Relaxed structures: MoVSe4

In MoVSe4, every V atom was replaced by Nb or Pt. Each began in the structure of MoVSe4, and the atoms and the lattice relaxed within its symmetry.

MoNbSe4 (Cmmm), held on the lattice of MoVSe4, relaxed in PBE (VASP):
{"group": "Cmmm", "cell": {"a": 8.62, "b": 8.738, "c": 3.37}, "sites": [["Mo", "2c", 0, 0.5, 0.5], ["Nb", "2a", 0, 0, 0], ["Se", "4h", 0.2154, 0, 0.5], ["Se", "4i", 0, 0.2903, 0]]}
